Tetragonal NbNiGe from first principles

NbNiGe was derived from ZrNiGe (P4/nmm) by replacing Zr by Nb.

r2SCAN: meta-GGA DFT (our DFT code), gave the structure
PBEsol: plane-wave DFT (our DFT code), relaxed for itself

Computing times, on virtual CPUs of a shared AMD EPYC server
Method | k-points | One run
r2SCAN (our DFT code) | 10×10×6 | 42 s on 1 CPU
PBEsol (our DFT code) | 10×10×6 | 28 s on 1 CPU
OFR2 (VASP) | 10×10×6 | not given
rSCAN (VASP) | 10×10×6 | not given
HSE06 (our DFT code) | 8×8×5 | 41 s on 4 CPUs
One run is the wall time to compute the 6-atom cell from scratch, at fixed geometry with those k-points, plus any analysis of its bands, orbitals and charges, which differs between methods.

The properties listed below are for a state with no moment on Ni. The plasma energy is the unscreened one, from the bands' slopes on the Fermi surface, which was sampled on a fine grid of its own, and not on the k-mesh. It is not the plasmon's energy, which is shifted by transitions between bands. Among metals that have been measured, Drude fits to optical data mostly come within 10% of such values for simple and noble metals. They are up to about 40% lower for transition metals and their compounds, and lower still for strongly correlated ones. The mean over directions is a root mean square, and can be far from the value in any one direction: here the values in the basal plane and along c differ by a factor of up to 1.6. The resistivity is only the part that phonons cause in a perfect, ordered crystal, by the Boltzmann equation with harmonic phonons and no thermal expansion. In tests, half of 74 compounds measured 1.1 to 2 times r2SCAN's value, or 1.2 to 2.1 times PBEsol's, in part from their defects. A quarter measured more, carbides often several times as much, and a few about a third less than was computed. The mean over directions is the inverse of the mean conductivity, and is near a polycrystal's value.

Tetragonal, P4/nmm (No. 129, origin choice 1), with a = 3.625 Å, c = 6.506 Å
Ni 2a (0, 0, 0)
Ge 2c (0, 1/2, 0.234)
Nb 2c (1/2, 0, 0.356)

Property | r2SCAN | PBEsol
Formation energy (eV/atom) | −0.483 | −0.524
Volume per atom (Å³) | 14.25 | 14.03
Resistivity from phonons at 300 K (mean over directions), in μΩ cm | 33.4 | 31.0
Drude plasma energy (mean over directions), in eV | 3.73 | 3.63

It has no band gap in r2SCAN, and the states at the Fermi level are mainly Ni d and Nb d. It has none in HSE06 either.

At 0 K, r2SCAN finds no imaginary vibration in a supercell of 192 atoms.